Relaxed structures: InGa3P2Bi2

In InGa3P2Bi2, a fraction x of the Ga atoms was replaced by Al. Every composition used one cell of 8 atoms with 3 of these sites, and the atoms and the lattice relaxed.

InGa3P2Bi2 (Amm2), relaxed in GAM (VASP):
{"group": "Amm2", "cell": {"a": 4.358, "b": 8.553, "c": 12.628}, "sites": [["Bi", "4d", 0, 0.2421, 0.1306], ["Ga", "2a", 0, 0, 0.9802], ["Ga", "4e", 0.5, 0.2497, 0.7678], ["In", "2a", 0, 0, 0.4801], ["P", "2b", 0.5, 0, 0.3672], ["P", "2b", 0.5, 0, 0.8759]]}

InAlGa2P2Bi2 (Amm2), relaxed in PBEsol (our DFT code):
{"group": "Amm2", "cell": {"a": 4.231, "b": 8.364, "c": 12.126}, "sites": [["Al", "2a", 0, 0, 0.9806], ["Bi", "4d", 0, 0.2396, 0.1304], ["Ga", "4e", 0.5, 0.25, 0.266], ["In", "2a", 0, 0, 0.4843], ["P", "2b", 0.5, 0, 0.367], ["P", "2b", 0.5, 0, 0.8755]]}

InAlGa2P2Bi2 (Amm2), relaxed in GAM (VASP):
{"group": "Amm2", "cell": {"a": 4.325, "b": 8.587, "c": 12.524}, "sites": [["Al", "2a", 0, 0, 0.9785], ["Bi", "4d", 0, 0.2384, 0.129], ["Ga", "4e", 0.5, 0.248, 0.2677], ["In", "2a", 0, 0, 0.4829], ["P", "2b", 0.5, 0, 0.3683], ["P", "2b", 0.5, 0, 0.877]]}

InAlGa2P2Bi2 (Amm2), relaxed in HSE06 (our DFT code):
{"group": "Amm2", "cell": {"a": 4.242, "b": 8.413, "c": 12.131}, "sites": [["Al", "2a", 0, 0, 0.9824], ["Bi", "4d", 0, 0.2408, 0.1299], ["Ga", "4e", 0.5, 0.2498, 0.7653], ["In", "2a", 0, 0, 0.4842], ["P", "2b", 0.5, 0, 0.3666], ["P", "2b", 0.5, 0, 0.8762]]}

InAl2GaP2Bi2 (Amm2), relaxed in PBEsol (our DFT code):
{"group": "Amm2", "cell": {"a": 4.247, "b": 8.382, "c": 12.072}, "sites": [["Al", "4e", 0.5, 0.2472, 0.767], ["Bi", "4d", 0, 0.2436, 0.1302], ["Ga", "2a", 0, 0, 0.9848], ["In", "2a", 0, 0, 0.4809], ["P", "2b", 0.5, 0, 0.3631], ["P", "2b", 0.5, 0, 0.8769]]}

InAl2GaP2Bi2 (Amm2), relaxed in HSE06 (our DFT code):
{"group": "Amm2", "cell": {"a": 4.254, "b": 8.413, "c": 12.085}, "sites": [["Al", "4e", 0.5, 0.248, 0.7663], ["Bi", "4d", 0, 0.2439, 0.1302], ["Ga", "2a", 0, 0, 0.9857], ["In", "2a", 0, 0, 0.4817], ["P", "2b", 0.5, 0, 0.3634], ["P", "2b", 0.5, 0, 0.876]]}

InAl3P2Bi2 (Amm2), relaxed in PBEsol (our DFT code):
{"group": "Amm2", "cell": {"a": 4.241, "b": 8.387, "c": 12.072}, "sites": [["Al", "2a", 0, 0, 0.9818], ["Al", "4e", 0.5, 0.2492, 0.7668], ["Bi", "4d", 0, 0.2401, 0.1302], ["In", "2a", 0, 0, 0.4837], ["P", "2b", 0.5, 0, 0.365], ["P", "2b", 0.5, 0, 0.8755]]}

InAl3P2Bi2 (Amm2), relaxed in GAM (VASP):
{"group": "Amm2", "cell": {"a": 4.307, "b": 8.525, "c": 12.401}, "sites": [["Al", "2a", 0, 0, 0.9797], ["Al", "4e", 0.5, 0.249, 0.2687], ["Bi", "4d", 0, 0.2391, 0.1304], ["In", "2a", 0, 0, 0.4824], ["P", "2b", 0.5, 0, 0.3648], ["P", "2b", 0.5, 0, 0.8749]]}

InAl3P2Bi2 (Amm2), relaxed in HSE06 (our DFT code):
{"group": "Amm2", "cell": {"a": 4.246, "b": 8.41, "c": 12.08}, "sites": [["Al", "2a", 0, 0, 0.9831], ["Al", "4e", 0.5, 0.2493, 0.7661], ["Bi", "4d", 0, 0.2407, 0.1301], ["In", "2a", 0, 0, 0.484], ["P", "2b", 0.5, 0, 0.3648], ["P", "2b", 0.5, 0, 0.8757]]}

InAl3P2Bi2 (Amm2), relaxed in optB88-vdW (CP2K):
{"group": "Amm2", "cell": {"a": 4.311, "b": 8.512, "c": 12.271}, "sites": [["Al", "2a", 0, 0, 0.9829], ["Al", "4e", 0.5, 0.2493, 0.7665], ["Bi", "4d", 0, 0.2409, 0.1306], ["In", "2a", 0, 0, 0.4832], ["P", "2b", 0.5, 0, 0.3636], ["P", "2b", 0.5, 0, 0.876]]}
